Sb2SeS3 (Cm)

This crystal was modelled from SbSe2 (C2/m) by replacing 75% of the Se by S in an ordered pattern.

The geometry is from HSE06+D3 (VASP, 370 eV cutoff) under symmetry constraints. Values from r2SCAN+D3(BJ) (our DFT code) and the machine-learned potential PET-OMat-S+D3(BJ) follow a separate relaxation.

Computing times, on virtual CPUs of a shared AMD EPYC server
Method | k-points | One run
HSE06+D3 (VASP) | 3×3×3 | not given
r2SCAN+D3(BJ) (our DFT code) | 7×7×7 | 3.3 min on 2 CPUs
TM (VASP) | 7×7×7 | not given
r2SCAN+D4 (our DFT code) | 7×7×7 | 2.5 min on 4 CPUs
DSH (our DFT code) | 4×4×4 | 1.8 min on 4 CPUs
PET-OMat-S+D3(BJ) | n/a | under 1 s on 1 CPU
One run is the wall time to compute the 12-atom cell from scratch, at fixed geometry with those k-points, plus any analysis of its bands, orbitals and charges, which differs between methods. One run of DSH (our DFT code) leaves out the run for its permittivity. Semilocal runs correct the energies, forces and stresses of HSE06+D3 (VASP) for a coarse k-mesh, and a single run's time leaves them out.

Spin-orbit coupling is left out of the properties listed below, though the crystal holds Sb. The formation energy's elemental references include the S8 molecule. HSE06+D3 (VASP): In tests on layered crystals, this functional mostly had a layer's own lattice within 1%, but put the layers 2 to 3% too far apart. The HSE06+D3 k-mesh is coarse, which can put its gap about 0.1 eV off.

The crystal is monoclinic (Cm). Its primitive cell in fractional coordinates:
a, b, c = 3.932, 8.02, 10.1 Å; α, β, γ = 81.17°, 101.22°, 104.19°
S 0.8354 0.5219 0.149
S 0.1756 0.4869 0.8643
S 0.7073 0.0617 0.3528
S 0.2855 0.9363 0.6347
S 0.4108 0.3785 0.4431
S 0.4674 0.8734 0.0614
Se 0.582 0.607 0.5571
Se 0.5326 0.1281 0.9371
Sb 0.8743 0.1773 0.5714
Sb 0.1175 0.8201 0.4149
Sb 0.818 0.7037 0.9324
Sb 0.1935 0.3051 0.0819

Property | HSE06+D3 | r2SCAN+D3(BJ) | PET-OMat-S+D3(BJ)
Band gap (eV) | 1.72 | 1.28 | n/a
Formation energy (eV/atom) | n/a | −0.313 | −0.305
Volume per atom (Å³) | 25.08 | 24.75 | 23.55
Bulk modulus (GPa) | n/a | n/a | 35
Harmonic-mean electron mass (m_e) | n/a | 0.319 | n/a

In HSE06+D3 the gap is indirect.

At 0 K, PET-OMat-S+D3(BJ) finds no imaginary vibration in a supercell of 24 atoms.